Relaxed structures: RbHS

Films of RbHS with (100) faces were cut to different thicknesses. Each has the bulk's composition, and bare surfaces. Indices refer to the conventional cell of the ordered crystal (Cmcm). The in-plane lattice was held at the bulk's, and all atoms relaxed.

RbHS (Cmcm), relaxed in HSE06 (VASP):
{"group": "Cmcm", "cell": {"a": 4.98, "b": 7.361, "c": 8.763}, "sites": [["H", "4c", 0, 0.4574, 0.75], ["Rb", "4a", 0, 0, 0], ["S", "4c", 0, 0.3603, 0.25]]}

The (100) surface of RbHS (Cmcm), 4.9 Å film, relaxed in HSE06 (VASP):
12
Lattice="8.7656 0 0 0 7.3616 0 0 0 15.4399" pbc="T T F"
H 2.191 0.378 5.615
H 6.574 6.984 5.615
S 2.191 1.282 6.6
S 6.574 6.079 6.6
Rb 0 3.681 6.709
Rb 4.383 3.681 6.709
Rb 0 0 8.73
Rb 4.383 0 8.73
S 6.574 2.398 8.84
S 2.191 4.963 8.84
H 6.574 3.303 9.824
H 2.191 4.059 9.824

The (100) surface of RbHS (Cmcm), 4.9 Å film, relaxed in PBEsol (Quantum ESPRESSO):
12
Lattice="8.6624 0 0 0 7.0391 0 0 0 15.4399" pbc="T T F"
H 2.166 0.215 5.639
H 6.497 6.824 5.639
S 2.166 1.151 6.619
S 6.497 5.888 6.619
Rb 0 3.52 6.663
Rb 4.331 3.52 6.663
Rb 0 0 8.776
Rb 4.331 0 8.776
S 6.497 2.369 8.821
S 2.166 4.67 8.821
H 6.497 3.305 9.801
H 2.166 3.734 9.801

The (100) surface of RbHS (Cmcm), 4.9 Å film, relaxed in r2SCAN (VASP):
12
Lattice="8.7142 0 0 0 7.2069 0 0 0 15.4399" pbc="T T F"
H 2.179 0.198 5.694
H 6.536 7.009 5.694
S 2.179 1.177 6.607
Rb 0 3.603 6.631
Rb 4.357 3.603 6.631
S 6.536 6.029 6.607
Rb 0 0 8.809
Rb 4.357 0 8.809
S 6.536 2.426 8.833
S 2.179 4.781 8.833
H 6.536 3.405 9.746
H 2.179 3.802 9.746

The (100) surface of RbHS (Cmcm), 7.3 Å film, relaxed in HSE06 (VASP):
18
Lattice="8.7656 0 0 0 7.3616 0 0 0 17.8799" pbc="T T F"
H 2.191 0.42 5.621
H 6.574 6.941 5.621
S 2.191 1.288 6.638
Rb 0 3.681 6.562
Rb 4.383 3.681 6.562
S 6.574 6.074 6.638
Rb 0 0 8.94
Rb 4.383 0 8.94
S 6.574 2.72 8.94
H 2.191 3.3 8.94
H 6.574 4.062 8.94
S 2.191 4.642 8.94
S 2.191 1.288 11.242
S 6.574 6.074 11.242
Rb 0 3.681 11.318
Rb 4.383 3.681 11.318
H 2.191 0.42 12.259
H 6.574 6.941 12.259

The (100) surface of RbHS (Cmcm), 7.3 Å film, relaxed in PBEsol (Quantum ESPRESSO):
18
Lattice="8.6624 0 0 0 7.0391 0 0 0 17.8799" pbc="T T F"
H 2.166 0.233 5.683
H 6.497 6.806 5.683
Rb 0 3.52 6.569
Rb 4.331 3.52 6.569
S 2.166 1.174 6.657
S 6.497 5.865 6.657
Rb 0 0 8.94
Rb 4.331 0 8.94
S 6.497 2.678 8.94
H 2.166 2.997 8.94
H 6.497 4.042 8.94
S 2.166 4.361 8.94
S 2.166 1.174 11.223
S 6.497 5.865 11.223
Rb 0 3.52 11.311
Rb 4.331 3.52 11.311
H 2.166 0.233 12.197
H 6.497 6.806 12.197

The (100) surface of RbHS (Cmcm), 7.3 Å film, relaxed in r2SCAN (VASP):
18
Lattice="8.7142 0 0 0 7.2069 0 0 0 17.8799" pbc="T T F"
H 2.179 0.268 5.637
H 6.536 6.939 5.637
Rb 0 3.603 6.532
Rb 4.357 3.603 6.532
S 2.179 1.196 6.602
S 6.536 6.011 6.602
Rb 0 0 8.94
Rb 4.357 0 8.94
S 6.536 2.713 8.94
H 2.179 3.149 8.94
H 6.536 4.058 8.94
S 2.179 4.494 8.94
S 2.179 1.196 11.278
Rb 0 3.603 11.348
Rb 4.357 3.603 11.348
S 6.536 6.011 11.278
H 2.179 0.268 12.243
H 6.536 6.939 12.243

The (100) surface of RbHS (Cmcm), 9.8 Å film, relaxed in HSE06 (VASP):
24
Lattice="8.7656 0 0 0 7.3616 0 0 0 20.3198" pbc="T T F"
H 2.191 0.459 5.505
H 6.574 6.902 5.505
S 2.191 1.273 6.565
Rb 0 3.681 6.616
Rb 4.383 3.681 6.616
S 6.574 6.088 6.565
Rb 0 0 8.799
Rb 4.383 0 8.799
S 6.574 2.647 8.959
S 2.191 4.715 8.959
H 2.191 3.393 9.196
H 6.574 3.968 9.196
H 6.574 0.287 11.123
H 2.191 7.074 11.123
S 2.191 1.034 11.361
S 6.574 6.328 11.361
Rb 0 3.681 11.521
Rb 4.383 3.681 11.521
Rb 0 0 13.704
Rb 4.383 0 13.704
S 6.574 2.408 13.755
S 2.191 4.954 13.755
H 6.574 3.222 14.815
H 2.191 4.14 14.815

The (100) surface of RbHS (Cmcm), 9.8 Å film, relaxed in PBEsol (Quantum ESPRESSO):
24
Lattice="8.6624 0 0 0 7.0391 0 0 0 20.3198" pbc="T T F"
H 2.166 0.324 5.529
H 6.497 6.715 5.529
S 2.166 1.153 6.601
S 6.497 5.886 6.601
Rb 0 3.52 6.656
Rb 4.331 3.52 6.656
Rb 0 0 8.828
Rb 4.331 0 8.828
S 6.497 2.579 8.999
S 2.166 4.461 8.999
H 2.166 3.134 9.323
H 6.497 3.906 9.323
H 6.497 0.386 10.996
H 2.166 6.653 10.996
S 2.166 0.941 11.32
S 6.497 6.098 11.32
Rb 0 3.52 11.491
Rb 4.331 3.52 11.491
Rb 0 0 13.663
Rb 4.331 0 13.663
S 6.497 2.367 13.719
S 2.166 4.672 13.719
H 6.497 3.195 14.79
H 2.166 3.844 14.79

The (100) surface of RbHS (Cmcm), 9.8 Å film, relaxed in r2SCAN (VASP):
24
Lattice="8.7142 0 0 0 7.2069 0 0 0 20.3198" pbc="T T F"
H 2.179 0.297 5.552
H 6.536 6.91 5.552
S 2.179 1.184 6.555
Rb 0 3.603 6.559
Rb 4.357 3.603 6.559
S 6.536 6.022 6.555
Rb 0 0 8.839
Rb 4.357 0 8.839
S 6.536 2.637 8.935
S 2.179 4.57 8.935
H 2.179 3.244 9.164
H 6.536 3.963 9.164
H 6.536 0.36 11.156
H 2.179 6.847 11.156
S 2.179 0.966 11.385
S 6.536 6.241 11.385
Rb 0 3.603 11.481
Rb 4.357 3.603 11.481
Rb 0 0 13.761
Rb 4.357 0 13.761
S 6.536 2.419 13.765
S 2.179 4.788 13.765
H 6.536 3.306 14.768
H 2.179 3.901 14.768

The (100) surface of RbHS (Cmcm), 12.2 Å film, relaxed in HSE06 (VASP):
30
Lattice="8.7656 0 0 0 7.3616 0 0 0 22.7598" pbc="T T F"
H 2.191 0.432 5.542
H 6.574 6.93 5.542
Rb 0 3.681 6.547
Rb 4.383 3.681 6.547
S 2.191 1.274 6.579
S 6.574 6.088 6.579
Rb 0 0 8.842
Rb 4.383 0 8.842
S 6.574 2.677 8.893
S 2.191 4.685 8.893
H 2.191 3.351 9.045
H 6.574 4.011 9.045
H 6.574 0.259 11.38
S 2.191 1.082 11.38
Rb 0 3.681 11.38
Rb 4.383 3.681 11.38
S 6.574 6.279 11.38
H 2.191 7.103 11.38
H 2.191 3.351 13.714
H 6.574 4.011 13.714
Rb 0 0 13.918
Rb 4.383 0 13.918
S 6.574 2.677 13.866
S 2.191 4.685 13.866
S 2.191 1.274 16.18
Rb 0 3.681 16.213
Rb 4.383 3.681 16.213
S 6.574 6.088 16.18
H 2.191 0.432 17.218
H 6.574 6.93 17.218

The (100) surface of RbHS (Cmcm), 12.2 Å film, relaxed in PBEsol (Quantum ESPRESSO):
30
Lattice="8.6624 0 0 0 7.0391 0 0 0 22.7598" pbc="T T F"
H 2.166 0.252 5.639
H 6.497 6.787 5.639
Rb 0 3.52 6.593
Rb 4.331 3.52 6.593
S 2.166 1.154 6.65
S 6.497 5.885 6.65
Rb 0 0 8.902
Rb 4.331 0 8.902
S 6.497 2.616 8.934
S 2.166 4.423 8.934
H 2.166 3.078 9.166
H 6.497 3.961 9.166
H 6.497 0.348 11.38
S 2.166 1.014 11.38
Rb 0 3.52 11.38
Rb 4.331 3.52 11.38
S 6.497 6.025 11.38
H 2.166 6.691 11.38
H 2.166 3.078 13.594
H 6.497 3.961 13.594
S 6.497 2.616 13.826
S 2.166 4.423 13.826
Rb 0 0 13.858
Rb 4.331 0 13.858
S 2.166 1.154 16.11
S 6.497 5.885 16.11
Rb 0 3.52 16.166
Rb 4.331 3.52 16.166
H 2.166 0.252 17.12
H 6.497 6.787 17.12

The (100) surface of RbHS (Cmcm), 12.2 Å film, relaxed in r2SCAN (VASP):
30
Lattice="8.7142 0 0 0 7.2069 0 0 0 22.7598" pbc="T T F"
H 2.179 0.273 5.574
H 6.536 6.934 5.574
Rb 0 3.603 6.506
Rb 4.357 3.603 6.506
S 2.179 1.184 6.555
S 6.536 6.023 6.555
Rb 0 0 8.86
Rb 4.357 0 8.86
S 6.536 2.66 8.886
S 2.179 4.547 8.886
H 2.179 3.211 9.053
H 6.536 3.996 9.053
H 6.536 0.317 11.38
S 2.179 1.027 11.38
Rb 0 3.603 11.38
Rb 4.357 3.603 11.38
S 6.536 6.18 11.38
H 2.179 6.889 11.38
H 2.179 3.211 13.707
H 6.536 3.996 13.707
Rb 0 0 13.9
Rb 4.357 0 13.9
S 6.536 2.66 13.874
S 2.179 4.547 13.874
S 2.179 1.184 16.204
S 6.536 6.023 16.204
Rb 0 3.603 16.254
Rb 4.357 3.603 16.254
H 2.179 0.273 17.185
H 6.536 6.934 17.185
